Relaxed structures: Y3Sc2InN6

In Y3Sc2InN6, every Y atom was replaced by Ga or La. Each began in the structure of Y3Sc2InN6, and the atoms and the lattice relaxed within its symmetry.

La3Sc2InN6 (P3m1), held on the lattice of Y3Sc2InN6, relaxed in PBE (Quantum ESPRESSO):
{"group": "P3m1", "cell": {"a": 3.371, "c": 16.323}, "sites": [["In", "1b", "1/3", "2/3", 0.1464], ["La", "1a", 0, 0, 0.5024], ["La", "1b", "1/3", "2/3", 0.6925], ["La", "1c", "2/3", "1/3", 0.3117], ["N", "1a", 0, 0, 0.2182], ["N", "1a", 0, 0, 0.7829], ["N", "1b", "1/3", "2/3", 0.4028], ["N", "1b", "1/3", "2/3", 0.9254], ["N", "1c", "2/3", "1/3", 0.065], ["N", "1c", "2/3", "1/3", 0.5931], ["Sc", "1a", 0, 0, 0.0014], ["Sc", "1c", "2/3", "1/3", 0.8581]]}
